Mn2CoPt2Pd3 (Amm2)

This crystal was modelled from Mn2CoPt2Ni3 (Amm2; itself made from MnNi3 by substitution) by replacing Ni by Pd.

Structure relaxed by r2SCAN in the program VASP. Also run on that structure: mBEEF (VASP). Relaxed separately: PBEsol (VASP) and the machine-learned potential PET-OMat-S.

Computing times, on virtual CPUs of a shared Intel Xeon server
Method | k-points | One run
r2SCAN (VASP) | 10×7×7 | not given
PBEsol (VASP) | 10×7×7 | not given
mBEEF (VASP) | 10×7×7 | not given
PET-OMat-S | n/a | under 1 s on 1 CPU
PBEsol+DMFT (w2dynamics) | 10×6×6 | 16 min on 16 CPUs
One run is the wall time to compute the 8-atom cell from scratch, at fixed geometry with those k-points, plus any analysis of its bands, orbitals and charges, which differs between methods. DMFT's k-points and times are for primitive cells, which can have fewer atoms, and one run covers its bands and all the iterations of its loop.

r2SCAN tends to overstate a metal's moments. The formation energy's elemental references include antiferromagnetic fcc Mn. mBEEF is a meta-GGA that was fitted to molecules, solids and adsorption together. The density of states is a broadened average over interpolated bands, and can be 20% or more from the value at the Fermi level itself. The spins were started parallel, and another order may lie lower.

The crystal is orthorhombic (Amm2). Its primitive cell in extended XYZ format, in Å:
8
Lattice="3.8759 0 0 0 3.9687 3.7871 0 -3.9687 3.7871" pbc="T T T"
Mn 0 1.917 1.893
Mn 0 -1.917 1.893
Co 1.938 0 5.673
Pd 0 0 7.445
Pd 1.938 -1.997 3.781
Pd 1.938 1.997 3.781
Pt 1.938 0 1.897
Pt 0 0 3.933

Property | r2SCAN | PBEsol | PET-OMat-S | mBEEF
Formation energy (eV/atom) | −0.393 | −0.156 | −0.221 | n/a
Spin moment per atom (μB) | 1.45 | 1.32 | n/a | 1.45
Volume per atom (Å³) | 14.56 | 13.88 | 14.56 | n/a
Bulk modulus (GPa) | n/a | n/a | 137 | n/a
Density of states at E_F (states/eV per atom) | 0.50 | 1.08 | n/a | 0.57

It has no band gap in r2SCAN. Dynamical mean-field theory (PBEsol+DMFT in w2dynamics; U = 7.3 eV and J = 0.88 eV on Co d; U = 6 eV and J = 0.76 eV on Mn d; U = 5.1 eV and J = 0.7 eV on Pd d) describes the paramagnet at 600 K. Such results depend on U and J. The paramagnet is a bad metal, in which d electrons of Mn and Co scatter too strongly to form quasiparticles, so it has no mass enhancement. It has unscreened d moments of up to 4.0 μB.

At 0 K, PET-OMat-S finds no imaginary vibration in a supercell of 64 atoms.